Ta2Ru2IrCo3 (C2/m)

Ta2Ru2IrCo3 was derived from Ta2Ru2RhCo3 (C2/m; itself made from TaCo3 by substitution) by replacing Rh by Ir.

How was it computed?
PBEsol: plane-wave DFT (VASP), gave the structure
MACE-MPA-0: machine-learned potential, relaxed for itself

Computing times, on virtual CPUs of a shared server
Method | k-points | One run
PBEsol (VASP) | 9×9×9 | 89 s on 8 CPUs
MACE-MPA-0 | n/a | under 1 s on 1 CPU
One run is the wall time to compute the 8-atom cell from scratch, at fixed geometry with those k-points, plus any analysis of its bands, orbitals and charges, which differs between methods.

The density of states is a broadened average over interpolated bands, and can be 20% or more from the value at the Fermi level itself. The properties listed below are for a state with no moment on Co. The k-mesh alone can make changes of about 3% in the density of states, so its trend here is hardly resolved.

Where are the atoms?
The crystal is monoclinic (C2/m). Its primitive cell in extended XYZ format, in Å:
8
Lattice="4.548 -2.6627 0.0042 4.548 2.6627 0.0042 -3.0281 0 4.3498" pbc="T T T"
Co 2.274 -1.331 0.002
Co 2.274 1.331 0.002
Co -1.514 0 2.175
Ru 0.76 1.331 2.177
Ru 0.76 -1.331 2.177
Ir 4.548 0 0.004
Ta 0 0 0
Ta 3.034 0 2.179

What does the calculation predict?
Formation energy (eV/atom): PBEsol gives −0.269, MACE-MPA-0 gives −0.258
Volume per atom (Å³): PBEsol gives 13.18, MACE-MPA-0 gives 13.72
Bulk modulus (GPa): MACE-MPA-0 gives 265
Density of states at E_F (states/eV per atom): PBEsol gives 0.98

It has no band gap in PBEsol, and the states at the Fermi level are mainly Co d and Ru d.

What is known of its stability?
At 0 K, MACE-MPA-0 finds no imaginary vibration in a supercell of 64 atoms.